Computed properties of Ag4CuAu3As4 (I-42m)

This crystal was derived from AgCuSb (P4/nmm) by replacing 75% of the Cu by Au in an ordered pattern, then replacing Sb by As.

We optimised the atoms and lattice with plane-wave PBEsol in our DFT code, keeping the symmetry. For comparison we relaxed it with the hybrid HSE06 (our DFT code), the machine-learned potential MACE-MPA-0 and r2SCAN (our DFT code).

Computing times, on virtual CPUs of a shared AMD EPYC server
Method | k-points | One run
PBEsol (our DFT code) | 5×5×5 | 46 s on 1 CPU
MS-B86bl (VASP) | 5×5×5 | not given
r2SCAN (our DFT code) | 5×5×5 | 48 s on 1 CPU
HISS (our DFT code) | 5×5×5 | 60 s on 8 CPUs
HSE06 (our DFT code) | 5×5×5 | 58 s on 8 CPUs
MACE-MPA-0 | n/a | under 1 s on 1 CPU
One run is the wall time to compute the 12-atom cell from scratch, at fixed geometry with those k-points, plus any analysis of its bands, orbitals and charges, which differs between methods.

HSE06 tends to make a metal's bands too wide and its moments too large, so a GGA is often nearer to measurement. The density of states is a broadened average over interpolated bands, and can be 20% or more from the value at the Fermi level itself.

The crystal is tetragonal, I-42m (No. 121), with a = 5.846 Å, c = 12.594 Å. Its sites are Au 4c (0, 1/2, 0), 2a (0, 0, 0); Cu 2b (0, 0, 1/2); Ag 8i (0.258, 0.258, 0.1561); As 8i (0.238, 0.238, 0.3615).

Property | PBEsol | HSE06 | MACE-MPA-0 | r2SCAN
Formation energy (eV/atom) | 0.133 | 0.121 | 0.123 | 0.144
Volume per atom (Å³) | 17.94 | 18.63 | 19.09 | 18.57
Density of states within 0.4 eV of E_F (states/eV per atom) | 0.36 | 0.29 | n/a | 0.36
Highest phonon at Γ (cm⁻¹) | 196 | 192 | 160 | 194

It has no band gap in PBEsol. It has none in HISS or HSE06 either.

At 0 K, PBEsol finds almost no stiffness against one strain, though HSE06 finds no imaginary vibration at the zone centre. In PBEsol it is unstable against its elements.